Relaxed structures: AuAlTe2

In AuAlTe2, every Te atom was replaced by S or Se. Each began in the structure of AuAlTe2, and the atoms and the lattice relaxed within its symmetry.

AuAlTe2 (I-42d), relaxed in r2SCAN+D3(BJ) (VASP):
{"group": "I-42d", "cell": {"a": 6.224, "c": 12.168}, "sites": [["Al", "4b", 0, 0, 0.5], ["Au", "4a", 0, 0, 0], ["Te", "8d", 0.2368, 0.75, 0.625]]}

AuAlS2 (I-42d), unstable to distortion according to a learned potential, relaxed in r2SCAN+D3(BJ) (VASP):
{"group": "I-42d", "cell": {"a": 5.587, "c": 10.484}, "sites": [["Al", "4b", 0, 0, 0.5], ["Au", "4a", 0, 0, 0], ["S", "8d", 0.2115, 0.75, 0.625]]}

AuAlSe2 (I-42d), unstable to distortion according to a learned potential, relaxed in r2SCAN+D3(BJ) (VASP):
{"group": "I-42d", "cell": {"a": 5.863, "c": 11.074}, "sites": [["Al", "4b", 0, 0, 0.5], ["Au", "4a", 0, 0, 0], ["Se", "8d", 0.2193, 0.75, 0.625]]}
